Relaxed structures: AgCrP2Se6

A uniaxial stress strained a sheet of AgCrP2Se6 in its plane, at right angles to a shortest lattice vector. Positive strain is tensile. The atoms and the rest of the lattice relaxed, so that the only stress is the imposed one.

A sheet of AgCrP2Se6, spin-polarized, relaxed in PBEsol (GPAW):
10
Lattice="0 6.2644 0 -5.4251 -3.1322 0 0 0 16.4267" pbc="T T F"
Se -1.741 1.257 6.534
Se -3.466 4.011 6.534
Se -0.218 4.128 6.534
P 0 0 7.11
Ag -3.617 0 8.213
Cr -1.808 3.132 8.213
P 0 0 9.316
Se -0.218 2.136 9.893
Se -3.466 2.253 9.893
Se -1.741 5.007 9.893

A sheet of AgCrP2Se6, +1.2% uniaxial strain in its plane, at right angles to a shortest lattice vector, spin-polarized, relaxed in PBEsol (GPAW):
10
Lattice="0 6.233 0 -5.4902 -3.1165 0 0 0 16.4267" pbc="T T F"
Se -1.747 1.241 6.537
Se -3.517 3.989 6.54
Se -0.229 4.094 6.541
P -5.484 3.113 7.111
Ag -3.657 0 8.213
Cr -1.841 3.116 8.213
P -5.484 -3.113 9.316
Se -0.229 2.139 9.886
Se -3.517 2.244 9.887
Se -1.747 4.992 9.89

A sheet of AgCrP2Se6, +2.4% uniaxial strain in its plane, at right angles to a shortest lattice vector, spin-polarized, relaxed in PBEsol (GPAW):
10
Lattice="0 6.2016 0 -5.5553 -3.1008 0 0 0 16.4267" pbc="T T F"
Se -1.752 1.225 6.54
Se -3.567 3.968 6.546
Se -0.241 4.061 6.547
P -5.542 3.095 7.112
Ag -3.702 0 8.213
Cr -1.872 3.101 8.213
P -5.542 3.107 9.315
Se -0.241 2.141 9.88
Se -3.567 2.234 9.881
Se -1.752 4.976 9.887

A sheet of AgCrP2Se6, +3.6% uniaxial strain in its plane, at right angles to a shortest lattice vector, spin-polarized, relaxed in PBEsol (GPAW):
10
Lattice="0 6.1708 0 -5.6204 -3.0854 0 0 0 16.4267" pbc="T T F"
Se -1.756 1.211 6.543
Se -3.615 3.949 6.554
Se -0.252 4.03 6.551
P -5.6 3.078 7.113
Ag -3.753 0 8.213
Cr -1.902 3.085 8.213
P -5.6 3.092 9.314
Se -0.252 2.141 9.876
Se -3.615 2.222 9.873
Se -1.756 4.96 9.884

A sheet of AgCrP2Se6, +3.6% uniaxial strain in its plane, at right angles to a shortest lattice vector, other dimensions held, spin-polarized, relaxed in PBEsol (GPAW):
10
Lattice="0 6.2644 0 -5.6204 -3.1322 0 0 0 16.4267" pbc="T T F"
Se -1.756 1.237 6.554
Se -3.619 4.002 6.565
Se -0.248 4.116 6.561
P -5.607 3.128 7.114
Ag -3.751 0 8.213
Cr -1.893 3.132 8.213
P -5.607 3.137 9.313
Se -0.248 2.148 9.866
Se -3.619 2.263 9.862
Se -1.756 5.028 9.872
